Relaxed structures: Sc5AlN6

In Sc5AlN6, every Al atom was replaced by Ga, Y or In. Each began in the structure of Sc5AlN6, and the atoms and the lattice relaxed within its symmetry.

Sc5AlN6 (Pmmm), relaxed in r2SCAN (VASP):
{"group": "Pmmm", "cell": {"a": 3.132, "b": 4.475, "c": 9.4}, "sites": [["Al", "1h", 0.5, 0.5, 0.5], ["N", "1d", 0.5, 0, 0.5], ["N", "1e", 0, 0.5, 0], ["N", "2r", 0, 0.5, 0.3471], ["N", "2s", 0.5, 0, 0.1689], ["Sc", "1a", 0, 0, 0], ["Sc", "2q", 0, 0, 0.3388], ["Sc", "2t", 0.5, 0.5, 0.1717]]}

Sc5GaN6 (Pmmm), relaxed in r2SCAN (VASP):
{"group": "Pmmm", "cell": {"a": 3.16, "b": 4.496, "c": 9.432}, "sites": [["Ga", "1h", 0.5, 0.5, 0.5], ["N", "1d", 0.5, 0, 0.5], ["N", "1e", 0, 0.5, 0], ["N", "2r", 0, 0.5, 0.3405], ["N", "2s", 0.5, 0, 0.1685], ["Sc", "1a", 0, 0, 0], ["Sc", "2q", 0, 0, 0.3379], ["Sc", "2t", 0.5, 0.5, 0.1702]]}

Sc5YN6 (Pmmm), relaxed in PBEsol (VASP):
{"group": "Pmmm", "cell": {"a": 3.206, "b": 4.552, "c": 9.641}, "sites": [["N", "1d", 0.5, 0, 0.5], ["N", "1e", 0, 0.5, 0], ["N", "2r", 0, 0.5, 0.3219], ["N", "2s", 0.5, 0, 0.1644], ["Sc", "1a", 0, 0, 0], ["Sc", "2q", 0, 0, 0.3269], ["Sc", "2t", 0.5, 0.5, 0.1623], ["Y", "1h", 0.5, 0.5, 0.5]]}

Sc5InN6 (Pmmm), relaxed in r2SCAN (VASP):
{"group": "Pmmm", "cell": {"a": 3.213, "b": 4.539, "c": 9.61}, "sites": [["In", "1h", 0.5, 0.5, 0.5], ["N", "1d", 0.5, 0, 0.5], ["N", "1e", 0, 0.5, 0], ["N", "2r", 0, 0.5, 0.3253], ["N", "2s", 0.5, 0, 0.1666], ["Sc", "1a", 0, 0, 0], ["Sc", "2q", 0, 0, 0.3318], ["Sc", "2t", 0.5, 0.5, 0.1655]]}
